Relaxed structures: CdHgSeTe

In CdHgSeTe, one Se atom in 9 (site 1 of 3) was replaced by P, Cl or Sb. All runs used one cell of 36 atoms, in which the atoms and the lattice relaxed.

CdHgSeTe (P3m1), relaxed in r2SCAN+rVV10:
{"group": "P3m1", "cell": {"a": 4.476, "c": 21.873}, "sites": [["Cd", "1a", 0, 0, 0.0051], ["Cd", "1b", "1/3", "2/3", 0.6512], ["Cd", "1c", "2/3", "1/3", 0.3393], ["Hg", "1a", 0, 0, 0.4952], ["Hg", "1b", "1/3", "2/3", 0.1824], ["Hg", "1c", "2/3", "1/3", 0.8269], ["Se", "1a", 0, 0, 0.3729], ["Se", "1b", "1/3", "2/3", 0.531], ["Se", "1c", "2/3", "1/3", 0.2181], ["Te", "1a", 0, 0, 0.8763], ["Te", "1b", "1/3", "2/3", 0.0525], ["Te", "1c", "2/3", "1/3", 0.6991]]}

CdHgSeTe (P3m1), relaxed in HSE06:
{"group": "P3m1", "cell": {"a": 4.51, "c": 21.926}, "sites": [["Cd", "1a", 0, 0, 0.0039], ["Cd", "1b", "1/3", "2/3", 0.6543], ["Cd", "1c", "2/3", "1/3", 0.3386], ["Hg", "1a", 0, 0, 0.4955], ["Hg", "1b", "1/3", "2/3", 0.1787], ["Hg", "1c", "2/3", "1/3", 0.8288], ["Se", "1a", 0, 0, 0.3735], ["Se", "1b", "1/3", "2/3", 0.5323], ["Se", "1c", "2/3", "1/3", 0.2173], ["Te", "1a", 0, 0, 0.8757], ["Te", "1b", "1/3", "2/3", 0.0512], ["Te", "1c", "2/3", "1/3", 0.7002]]}

CdHgSeTe (P3m1), relaxed in PBE0-1/3:
{"group": "P3m1", "cell": {"a": 4.489, "c": 21.874}, "sites": [["Cd", "1a", 0, 0, 0.004], ["Cd", "1b", "1/3", "2/3", 0.654], ["Cd", "1c", "2/3", "1/3", 0.3387], ["Hg", "1a", 0, 0, 0.4954], ["Hg", "1b", "1/3", "2/3", 0.179], ["Hg", "1c", "2/3", "1/3", 0.8286], ["Se", "1a", 0, 0, 0.3736], ["Se", "1b", "1/3", "2/3", 0.5322], ["Se", "1c", "2/3", "1/3", 0.2174], ["Te", "1a", 0, 0, 0.8757], ["Te", "1b", "1/3", "2/3", 0.0514], ["Te", "1c", "2/3", "1/3", 0.7002]]}

P substituting for Se (site 1 of 3) in CdHgSeTe (P3m1), 1 in 9, relaxed in r2SCAN:
{"group": "P31m", "cell": {"a": 7.756, "c": 21.99}, "sites": [["Cd", "1a", 0, 0, 0.6507], ["Cd", "2b", "1/3", "2/3", 0.6453], ["Cd", "3c", 0, 0.3329, 0.0046], ["Cd", "3c", 0, 0.6681, 0.3415], ["Hg", "1a", 0, 0, 0.1833], ["Hg", "2b", "1/3", "2/3", 0.1828], ["Hg", "3c", 0, 0.3015, 0.4993], ["Hg", "3c", 0, 0.6638, 0.8246], ["P", "1a", 0, 0, 0.5366], ["Se", "2b", "1/3", "2/3", 0.5266], ["Se", "3c", 0, 0.3344, 0.3745], ["Se", "3c", 0, 0.6664, 0.219], ["Te", "1a", 0, 0, 0.0528], ["Te", "2b", "1/3", "2/3", 0.0524], ["Te", "3c", 0, 0.3314, 0.8759], ["Te", "3c", 0, 0.6635, 0.6981]]}

P substituting for Se (site 1 of 3) in CdHgSeTe (P3m1), 1 in 9, relaxed in PBEsol:
{"group": "P31m", "cell": {"a": 7.687, "c": 21.79}, "sites": [["Cd", "1a", 0, 0, 0.6497], ["Cd", "2b", "1/3", "2/3", 0.6459], ["Cd", "3c", 0, 0.3331, 0.0044], ["Cd", "3c", 0, 0.6685, 0.3412], ["Hg", "1a", 0, 0, 0.1836], ["Hg", "2b", "1/3", "2/3", 0.1832], ["Hg", "3c", 0, 0.3047, 0.4993], ["Hg", "3c", 0, 0.6645, 0.8249], ["P", "1a", 0, 0, 0.5355], ["Se", "2b", "1/3", "2/3", 0.5268], ["Se", "3c", 0, 0.3347, 0.3749], ["Se", "3c", 0, 0.6665, 0.2188], ["Te", "1a", 0, 0, 0.0528], ["Te", "2b", "1/3", "2/3", 0.0525], ["Te", "3c", 0, 0.3317, 0.8758], ["Te", "3c", 0, 0.6644, 0.698]]}

P substituting for Se (site 1 of 3) in CdHgSeTe (P3m1), 1 in 9, relaxed in r2SCAN+rVV10:
{"group": "P31m", "cell": {"a": 7.708, "c": 21.841}, "sites": [["Cd", "1a", 0, 0, 0.6512], ["Cd", "2b", "1/3", "2/3", 0.6443], ["Cd", "3c", 0, 0.3328, 0.0046], ["Cd", "3c", 0, 0.6683, 0.3419], ["Hg", "1a", 0, 0, 0.1839], ["Hg", "2b", "1/3", "2/3", 0.1832], ["Hg", "3c", 0, 0.3016, 0.4993], ["Hg", "3c", 0, 0.663, 0.8245], ["P", "1a", 0, 0, 0.5369], ["Se", "2b", "1/3", "2/3", 0.5254], ["Se", "3c", 0, 0.3346, 0.3746], ["Se", "3c", 0, 0.6663, 0.2192], ["Te", "1a", 0, 0, 0.0534], ["Te", "2b", "1/3", "2/3", 0.0528], ["Te", "3c", 0, 0.3307, 0.8759], ["Te", "3c", 0, 0.6625, 0.6978]]}

P substituting for Se (site 1 of 3) in CdHgSeTe (P3m1), 1 in 9, relaxed in HSE06:
{"group": "P31m", "cell": {"a": 7.758, "c": 22.004}, "sites": [["Cd", "1a", 0, 0, 0.6489], ["Cd", "2b", "1/3", "2/3", 0.6466], ["Cd", "3c", 0, 0.3333, 0.0046], ["Cd", "3c", 0, 0.6684, 0.3409], ["Hg", "1a", 0, 0, 0.1822], ["Hg", "2b", "1/3", "2/3", 0.1823], ["Hg", "3c", 0, 0.3042, 0.4988], ["Hg", "3c", 0, 0.6646, 0.8253], ["P", "1a", 0, 0, 0.5352], ["Se", "2b", "1/3", "2/3", 0.528], ["Se", "3c", 0, 0.3347, 0.3747], ["Se", "3c", 0, 0.6667, 0.2181], ["Te", "1a", 0, 0, 0.0525], ["Te", "2b", "1/3", "2/3", 0.0525], ["Te", "3c", 0, 0.3319, 0.8759], ["Te", "3c", 0, 0.6651, 0.6991]]}

Cl substituting for Se (site 1 of 3) in CdHgSeTe (P3m1), 1 in 9, spin-polarized, relaxed in r2SCAN:
{"group": "P31m", "cell": {"a": 7.867, "c": 21.986}, "sites": [["Cd", "1a", 0, 0, 0.6511], ["Cd", "2b", "1/3", "2/3", 0.6582], ["Cd", "3c", 0, 0.3335, 0.0056], ["Cd", "3c", 0, 0.6628, 0.3363], ["Cl", "1a", 0, 0, 0.5349], ["Hg", "1a", 0, 0, 0.1813], ["Hg", "2b", "1/3", "2/3", 0.1815], ["Hg", "3c", 0, 0.3776, 0.4902], ["Hg", "3c", 0, 0.6709, 0.8298], ["Se", "2b", "1/3", "2/3", 0.5364], ["Se", "3c", 0, 0.3301, 0.3713], ["Se", "3c", 0, 0.6667, 0.216], ["Te", "1a", 0, 0, 0.051], ["Te", "2b", "1/3", "2/3", 0.0513], ["Te", "3c", 0, 0.3362, 0.8762], ["Te", "3c", 0, 0.6706, 0.7002]]}

Cl substituting for Se (site 1 of 3) in CdHgSeTe (P3m1), 1 in 9, spin-polarized, relaxed in PBEsol:
{"group": "P31m", "cell": {"a": 7.787, "c": 21.798}, "sites": [["Cd", "1a", 0, 0, 0.651], ["Cd", "2b", "1/3", "2/3", 0.6581], ["Cd", "3c", 0, 0.3336, 0.0054], ["Cd", "3c", 0, 0.6624, 0.3364], ["Cl", "1a", 0, 0, 0.5344], ["Hg", "1a", 0, 0, 0.181], ["Hg", "2b", "1/3", "2/3", 0.1812], ["Hg", "3c", 0, 0.3741, 0.4906], ["Hg", "3c", 0, 0.6707, 0.8297], ["Se", "2b", "1/3", "2/3", 0.5366], ["Se", "3c", 0, 0.3297, 0.3714], ["Se", "3c", 0, 0.6667, 0.2158], ["Te", "1a", 0, 0, 0.0509], ["Te", "2b", "1/3", "2/3", 0.0513], ["Te", "3c", 0, 0.3361, 0.8764], ["Te", "3c", 0, 0.6708, 0.7005]]}

Cl substituting for Se (site 1 of 3) in CdHgSeTe (P3m1), 1 in 9, spin-polarized, relaxed in r2SCAN+rVV10:
{"group": "P31m", "cell": {"a": 7.814, "c": 21.822}, "sites": [["Cd", "1a", 0, 0, 0.6494], ["Cd", "2b", "1/3", "2/3", 0.6581], ["Cd", "3c", 0, 0.3335, 0.0056], ["Cd", "3c", 0, 0.6622, 0.3369], ["Cl", "1a", 0, 0, 0.5324], ["Hg", "1a", 0, 0, 0.1818], ["Hg", "2b", "1/3", "2/3", 0.1819], ["Hg", "3c", 0, 0.3735, 0.4909], ["Hg", "3c", 0, 0.6724, 0.8295], ["Se", "2b", "1/3", "2/3", 0.5364], ["Se", "3c", 0, 0.3293, 0.3713], ["Se", "3c", 0, 0.6666, 0.2161], ["Te", "1a", 0, 0, 0.0513], ["Te", "2b", "1/3", "2/3", 0.0516], ["Te", "3c", 0, 0.3372, 0.8762], ["Te", "3c", 0, 0.6717, 0.6998]]}

Sb substituting for Se (site 1 of 3) in CdHgSeTe (P3m1), 1 in 9, relaxed in r2SCAN:
{"group": "P31m", "cell": {"a": 7.808, "c": 22.124}, "sites": [["Cd", "1a", 0, 0, 0.6631], ["Cd", "2b", "1/3", "2/3", 0.6471], ["Cd", "3c", 0, 0.3331, 0.0055], ["Cd", "3c", 0, 0.6693, 0.3384], ["Hg", "1a", 0, 0, 0.1821], ["Hg", "2b", "1/3", "2/3", 0.1822], ["Hg", "3c", 0, 0.3256, 0.4944], ["Hg", "3c", 0, 0.6601, 0.8278], ["Sb", "1a", 0, 0, 0.5379], ["Se", "2b", "1/3", "2/3", 0.5282], ["Se", "3c", 0, 0.3363, 0.3708], ["Se", "3c", 0, 0.6669, 0.217], ["Te", "1a", 0, 0, 0.0522], ["Te", "2b", "1/3", "2/3", 0.0519], ["Te", "3c", 0, 0.3287, 0.8771], ["Te", "3c", 0, 0.6581, 0.701]]}

Sb substituting for Se (site 1 of 3) in CdHgSeTe (P3m1), 1 in 9, relaxed in PBEsol:
{"group": "P31m", "cell": {"a": 7.741, "c": 21.896}, "sites": [["Cd", "1a", 0, 0, 0.6623], ["Cd", "2b", "1/3", "2/3", 0.648], ["Cd", "3c", 0, 0.3331, 0.0053], ["Cd", "3c", 0, 0.6695, 0.3381], ["Hg", "1a", 0, 0, 0.1819], ["Hg", "2b", "1/3", "2/3", 0.1819], ["Hg", "3c", 0, 0.3287, 0.4947], ["Hg", "3c", 0, 0.6609, 0.8281], ["Sb", "1a", 0, 0, 0.5371], ["Se", "2b", "1/3", "2/3", 0.5287], ["Se", "3c", 0, 0.3364, 0.3709], ["Se", "3c", 0, 0.6669, 0.2165], ["Te", "1a", 0, 0, 0.052], ["Te", "2b", "1/3", "2/3", 0.0518], ["Te", "3c", 0, 0.3289, 0.8771], ["Te", "3c", 0, 0.659, 0.7012]]}

Sb substituting for Se (site 1 of 3) in CdHgSeTe (P3m1), 1 in 9, relaxed in r2SCAN+rVV10:
{"group": "P31m", "cell": {"a": 7.756, "c": 21.98}, "sites": [["Cd", "1a", 0, 0, 0.664], ["Cd", "2b", "1/3", "2/3", 0.6461], ["Cd", "3c", 0, 0.333, 0.0056], ["Cd", "3c", 0, 0.6696, 0.3387], ["Hg", "1a", 0, 0, 0.1827], ["Hg", "2b", "1/3", "2/3", 0.1826], ["Hg", "3c", 0, 0.325, 0.4943], ["Hg", "3c", 0, 0.6589, 0.8276], ["Sb", "1a", 0, 0, 0.5387], ["Se", "2b", "1/3", "2/3", 0.5271], ["Se", "3c", 0, 0.3365, 0.3707], ["Se", "3c", 0, 0.6668, 0.2171], ["Te", "1a", 0, 0, 0.0527], ["Te", "2b", "1/3", "2/3", 0.0523], ["Te", "3c", 0, 0.3277, 0.8772], ["Te", "3c", 0, 0.6569, 0.7008]]}

Sb substituting for Se (site 1 of 3) in CdHgSeTe (P3m1), 1 in 9, relaxed in HSE06:
{"group": "P31m", "cell": {"a": 7.802, "c": 22.152}, "sites": [["Cd", "1a", 0, 0, 0.6615], ["Cd", "2b", "1/3", "2/3", 0.6495], ["Cd", "3c", 0, 0.3334, 0.0052], ["Cd", "3c", 0, 0.6697, 0.3374], ["Hg", "1a", 0, 0, 0.1798], ["Hg", "2b", "1/3", "2/3", 0.1805], ["Hg", "3c", 0, 0.3275, 0.4935], ["Hg", "3c", 0, 0.6609, 0.8286], ["Sb", "1a", 0, 0, 0.5375], ["Se", "2b", "1/3", "2/3", 0.5301], ["Se", "3c", 0, 0.3369, 0.371], ["Se", "3c", 0, 0.6672, 0.216], ["Te", "1a", 0, 0, 0.0519], ["Te", "2b", "1/3", "2/3", 0.052], ["Te", "3c", 0, 0.3294, 0.8774], ["Te", "3c", 0, 0.6599, 0.7026]]}
